Relaxed structures: BN

The amount of Ga in BN was varied, by putting it in place of one B atom in cells of 64, 36 and 16 atoms. In each cell the atoms and the lattice relaxed.

BN (P63/mmc), relaxed in r2SCAN+rVV10:
{"group": "P6_3/mmc", "cell": {"a": 2.501, "c": 6.526}, "sites": [["B", "2c", "1/3", "2/3", 0.25], ["N", "2d", "1/3", "2/3", 0.75]]}

Ga substituting for B in BN (P63/mmc), 3.12% Ga, relaxed in r2SCAN+rVV10:
64
Lattice="0 8.7055 0.0061 5.0262 -4.3576 -6.637 -5.0262 -4.3576 -6.637" pbc="T T T"
B 0.002 -2.884 -11.699
N 0.002 -1.445 -11.588
B -1.267 -5.021 -11.547
B 1.27 -5.021 -11.547
N 0.002 -5.594 -11.303
N -1.45 0.603 -11.285
N 1.453 0.603 -11.285
Ga 0.002 1.44 -10.673
N 0.002 1.449 -8.471
N -1.255 -5.076 -8.292
N 1.258 -5.076 -8.292
B -1.257 -3.621 -8.292
B 1.26 -3.621 -8.292
N -2.513 -2.904 -8.297
N 0.002 -2.9 -8.299
N 2.516 -2.904 -8.297
B -2.519 -1.456 -8.287
B 0.002 -1.454 -8.283
B 2.522 -1.456 -8.287
N -1.258 -0.729 -8.275
N 1.261 -0.729 -8.275
B -1.282 0.709 -8.311
B 1.285 0.709 -8.311
N -2.514 1.451 -8.281
N 2.518 1.451 -8.281
B -2.515 2.905 -8.286
B 0.002 2.932 -8.319
B 2.519 2.904 -8.286
N 0.002 2.88 -5.175
B -1.241 3.615 -5.154
B 1.244 3.615 -5.154
B 0.002 -2.909 -5.146
N 0.002 -1.463 -5.079
N -1.247 0.705 -5.114
N 1.25 0.705 -5.114
N -3.751 0.764 -5.104
N 3.754 0.764 -5.104
B -2.489 1.444 -5.137
B 0.002 1.43 -5.131
B 2.492 1.444 -5.137
N -2.478 2.872 -5.145
N 2.481 2.872 -5.145
N -1.224 5.066 -5.15
N 1.227 5.066 -5.15
B -1.256 -0.743 -5.049
B 1.259 -0.743 -5.049
B -2.454 -2.929 -4.92
B 2.457 -2.929 -4.92
N -2.51 -1.456 -4.933
N 2.514 -1.456 -4.933
B -3.715 3.585 -4.923
B 3.718 3.585 -4.923
N -1.255 -0.722 -1.663
N 1.258 -0.722 -1.663
B -1.253 0.729 -1.663
B 1.257 0.729 -1.663
N 0.002 1.452 -1.667
B 0.002 2.901 -1.664
N -1.253 3.63 -1.662
N 1.256 3.63 -1.662
B -1.249 5.078 -1.651
B 1.252 5.078 -1.651
N 0.002 5.808 -1.661
B 0.002 7.259 -1.658

Ga substituting for B in BN (P63/mmc), 5.56% Ga, relaxed in r2SCAN+rVV10:
{"group": "R3m", "cell": {"a": 7.561, "c": 19.799}, "sites": [["B", "3a", 0, 0, 0.642], ["B", "3a", 0, 0, 0.9879], ["B", "9b", 0.22, 0.44, 0.8075], ["B", "9b", 0.2217, 0.1109, 0.4724], ["B", "9b", 0.2219, 0.1109, 0.8055], ["B", "18c", 0.0062, 0.3361, 0.642], ["Ga", "3a", 0, 0, 0.2607], ["N", "3a", 0, 0, 0.1497], ["N", "3a", 0, 0, 0.472], ["N", "3a", 0, 0, 0.806], ["N", "9b", 0.2068, 0.4135, 0.9613], ["N", "9b", 0.2221, 0.4442, 0.3072], ["N", "9b", 0.2221, 0.4443, 0.6551], ["N", "18c", 0.0001, 0.3336, 0.1392]]}

Ga substituting for B in BN (P63/mmc), 5.56% Ga, relaxed in rVV10:
{"group": "R3m", "cell": {"a": 7.612, "c": 20.217}, "sites": [["B", "3a", 0, 0, 0.0119], ["B", "3a", 0, 0, 0.3578], ["B", "9b", 0.107, 0.5535, 0.5262], ["B", "9b", 0.1109, 0.2218, 0.5278], ["B", "9b", 0.1109, 0.2219, 0.1946], ["B", "18c", 0.0027, 0.3398, 0.6911], ["Ga", "3a", 0, 0, 0.7384], ["N", "3a", 0, 0, 0.1941], ["N", "3a", 0, 0, 0.5281], ["N", "3a", 0, 0, 0.8515], ["N", "9b", 0.0791, 0.5396, 0.3716], ["N", "9b", 0.1109, 0.5555, 0.0259], ["N", "9b", 0.111, 0.5555, 0.6782], ["N", "18c", 0.0002, 0.3333, 0.1943]]}

Ga substituting for B in BN (P63/mmc), 12.5% Ga, relaxed in r2SCAN+rVV10:
16
Lattice="5.1136 0 0 -2.5568 4.4287 -0.0226 0 -0.0364 6.2316" pbc="T T T"
N 1.364 0.751 1.304
N 3.744 0.751 1.304
B 2.554 1.518 1.391
N 2.554 3.016 1.509
B -1.255 3.771 1.501
B 1.25 3.771 1.501
N -0.003 3.186 1.808
Ga -0.003 1.468 2.201
N -0.003 1.367 4.501
B -0.003 2.869 4.648
B 1.292 0.622 4.688
B 3.816 0.622 4.688
N 2.554 1.369 4.659
B 2.554 2.846 4.679
N -1.281 3.584 4.685
N 1.275 3.584 4.685

Ga substituting for B in BN (P63/mmc), 12.5% Ga, relaxed in rVV10:
16
Lattice="5.1505 0 0 -2.5752 4.4631 -0.0307 0 -0.047 6.4543" pbc="T T T"
N 1.38 0.748 1.344
N 3.765 0.748 1.344
B 2.572 1.527 1.43
N 2.572 3.035 1.547
B -1.266 3.796 1.547
B 1.26 3.796 1.547
N -0.003 3.221 1.874
Ga -0.003 1.482 2.232
N -0.003 1.371 4.703
N 2.572 1.372 4.831
B -0.003 2.879 4.82
B 2.572 2.861 4.846
N -1.289 3.604 4.846
N 1.284 3.604 4.846
B 1.299 0.621 4.857
B 3.846 0.621 4.857
